Relaxed structures: Ru3Sn7

In Ru3Sn7, one Sn atom in 28 (7-fold site) was replaced by Al, In or Bi. All runs used one cell of 40 atoms, in which the atoms and the lattice relaxed.

Al substituting for Sn (7-fold site) in Ru3Sn7 (Im-3m), 1 in 28, relaxed in r2SCAN:
{"group": "R3m", "cell": {"a": 13.242, "c": 16.311}, "sites": [["Al", "3a", 0, 0, 0.8539], ["Ru", "9b", 0.1017, 0.5508, 0.0507], ["Ru", "9b", 0.1079, 0.554, 0.5517], ["Ru", "9b", 0.2178, 0.4356, 0.7813], ["Ru", "9b", 0.219, 0.438, 0.281], ["Sn", "3a", 0, 0, 0.16], ["Sn", "3a", 0, 0, 0.338], ["Sn", "3a", 0, 0, 0.6608], ["Sn", "9b", 0.1072, 0.2144, 0.0535], ["Sn", "9b", 0.1073, 0.2146, 0.5525], ["Sn", "9b", 0.2118, 0.1059, 0.9458], ["Sn", "9b", 0.2135, 0.1068, 0.4456], ["Sn", "18c", 0.0825, 0.4157, 0.9161], ["Sn", "18c", 0.0856, 0.4186, 0.4173]]}

Al substituting for Sn (7-fold site) in Ru3Sn7 (Im-3m), 1 in 28, relaxed in PBEsol:
{"group": "R3m", "cell": {"a": 13.172, "c": 16.193}, "sites": [["Al", "3a", 0, 0, 0.8518], ["Ru", "9b", 0.1018, 0.5509, 0.0508], ["Ru", "9b", 0.1074, 0.5537, 0.5514], ["Ru", "9b", 0.2178, 0.4357, 0.7813], ["Ru", "9b", 0.2187, 0.4374, 0.2813], ["Sn", "3a", 0, 0, 0.1603], ["Sn", "3a", 0, 0, 0.338], ["Sn", "3a", 0, 0, 0.6628], ["Sn", "9b", 0.1072, 0.2144, 0.0534], ["Sn", "9b", 0.1072, 0.2145, 0.5532], ["Sn", "9b", 0.2123, 0.1061, 0.9452], ["Sn", "9b", 0.2141, 0.107, 0.4457], ["Sn", "18c", 0.0825, 0.4157, 0.9162], ["Sn", "18c", 0.0849, 0.4179, 0.4172]]}

Al substituting for Sn (7-fold site) in Ru3Sn7 (Im-3m), 1 in 28, relaxed in HSE06:
{"group": "R3m", "cell": {"a": 13.135, "c": 16.262}, "sites": [["Al", "3a", 0, 0, 0.8522], ["Ru", "9b", 0.1018, 0.5509, 0.0509], ["Ru", "9b", 0.1066, 0.5533, 0.5516], ["Ru", "9b", 0.2177, 0.4353, 0.7813], ["Ru", "9b", 0.2188, 0.4375, 0.281], ["Sn", "3a", 0, 0, 0.1597], ["Sn", "3a", 0, 0, 0.3376], ["Sn", "3a", 0, 0, 0.6628], ["Sn", "9b", 0.1072, 0.2144, 0.5526], ["Sn", "9b", 0.1078, 0.2156, 0.0531], ["Sn", "9b", 0.212, 0.106, 0.9459], ["Sn", "9b", 0.214, 0.107, 0.446], ["Sn", "18c", 0.083, 0.4163, 0.9161], ["Sn", "18c", 0.0858, 0.4188, 0.4173]]}

In substituting for Sn (7-fold site) in Ru3Sn7 (Im-3m), 1 in 28, relaxed in r2SCAN:
{"group": "R3m", "cell": {"a": 13.288, "c": 16.314}, "sites": [["In", "3a", 0, 0, 0.8394], ["Ru", "9b", 0.1007, 0.5504, 0.5529], ["Ru", "9b", 0.1019, 0.551, 0.0516], ["Ru", "9b", 0.2186, 0.4371, 0.2816], ["Ru", "9b", 0.2188, 0.4376, 0.781], ["Sn", "3a", 0, 0, 0.1598], ["Sn", "3a", 0, 0, 0.3393], ["Sn", "3a", 0, 0, 0.6559], ["Sn", "9b", 0.1074, 0.2147, 0.0536], ["Sn", "9b", 0.1082, 0.2164, 0.5533], ["Sn", "9b", 0.2103, 0.1052, 0.9462], ["Sn", "9b", 0.213, 0.1065, 0.4469], ["Sn", "18c", 0.0004, 0.2497, 0.2503], ["Sn", "18c", 0.0005, 0.2498, 0.7505]]}

In substituting for Sn (7-fold site) in Ru3Sn7 (Im-3m), 1 in 28, relaxed in PBEsol:
{"group": "R3m", "cell": {"a": 13.215, "c": 16.207}, "sites": [["In", "3a", 0, 0, 0.8386], ["Ru", "9b", 0.1009, 0.5505, 0.5524], ["Ru", "9b", 0.1017, 0.5509, 0.0515], ["Ru", "9b", 0.2185, 0.4369, 0.7814], ["Ru", "9b", 0.2185, 0.4371, 0.2817], ["Sn", "3a", 0, 0, 0.1598], ["Sn", "3a", 0, 0, 0.3385], ["Sn", "3a", 0, 0, 0.6564], ["Sn", "9b", 0.1078, 0.2156, 0.0538], ["Sn", "9b", 0.1087, 0.2175, 0.5538], ["Sn", "9b", 0.2104, 0.1052, 0.9461], ["Sn", "9b", 0.2129, 0.1064, 0.4469], ["Sn", "18c", 0.0003, 0.2497, 0.2503], ["Sn", "18c", 0.0004, 0.25, 0.7503]]}

In substituting for Sn (7-fold site) in Ru3Sn7 (Im-3m), 1 in 28, relaxed in HSE06:
{"group": "R3m", "cell": {"a": 13.177, "c": 16.282}, "sites": [["In", "3a", 0, 0, 0.8379], ["Ru", "9b", 0.1001, 0.5501, 0.5528], ["Ru", "9b", 0.102, 0.551, 0.0519], ["Ru", "9b", 0.2185, 0.437, 0.2814], ["Ru", "9b", 0.2185, 0.4371, 0.7812], ["Sn", "3a", 0, 0, 0.1597], ["Sn", "3a", 0, 0, 0.3386], ["Sn", "3a", 0, 0, 0.6559], ["Sn", "9b", 0.1082, 0.2164, 0.0535], ["Sn", "9b", 0.1089, 0.2178, 0.5532], ["Sn", "9b", 0.2102, 0.1051, 0.9467], ["Sn", "9b", 0.2134, 0.1067, 0.4473], ["Sn", "18c", 0.0003, 0.2497, 0.2503], ["Sn", "18c", 0.0007, 0.2498, 0.7503]]}

Bi substituting for Sn (7-fold site) in Ru3Sn7 (Im-3m), 1 in 28, relaxed in r2SCAN:
{"group": "R3m", "cell": {"a": 13.319, "c": 16.287}, "sites": [["Bi", "3a", 0, 0, 0.1659], ["Ru", "9b", 0.1037, 0.5519, 0.5509], ["Ru", "9b", 0.1043, 0.5521, 0.0515], ["Ru", "9b", 0.218, 0.436, 0.781], ["Ru", "9b", 0.2183, 0.4367, 0.2817], ["Sn", "3a", 0, 0, 0.3471], ["Sn", "3a", 0, 0, 0.6607], ["Sn", "3a", 0, 0, 0.839], ["Sn", "9b", 0.1069, 0.2139, 0.5536], ["Sn", "9b", 0.1077, 0.2154, 0.0515], ["Sn", "9b", 0.2146, 0.1073, 0.9455], ["Sn", "9b", 0.2167, 0.1084, 0.4474], ["Sn", "18c", 0.0825, 0.4156, 0.9167], ["Sn", "18c", 0.0833, 0.4162, 0.4163]]}

Bi substituting for Sn (7-fold site) in Ru3Sn7 (Im-3m), 1 in 28, relaxed in PBEsol:
{"group": "R3m", "cell": {"a": 13.241, "c": 16.188}, "sites": [["Bi", "3a", 0, 0, 0.1667], ["Ru", "9b", 0.1035, 0.5517, 0.5508], ["Ru", "9b", 0.1039, 0.552, 0.0513], ["Ru", "9b", 0.2179, 0.4357, 0.7811], ["Ru", "9b", 0.2182, 0.4364, 0.2818], ["Sn", "3a", 0, 0, 0.3473], ["Sn", "3a", 0, 0, 0.6613], ["Sn", "3a", 0, 0, 0.839], ["Sn", "9b", 0.1069, 0.2138, 0.5536], ["Sn", "9b", 0.1075, 0.2151, 0.0517], ["Sn", "9b", 0.2155, 0.1077, 0.9453], ["Sn", "9b", 0.2176, 0.1088, 0.447], ["Sn", "18c", 0.0825, 0.4156, 0.9166], ["Sn", "18c", 0.0833, 0.4162, 0.4163]]}
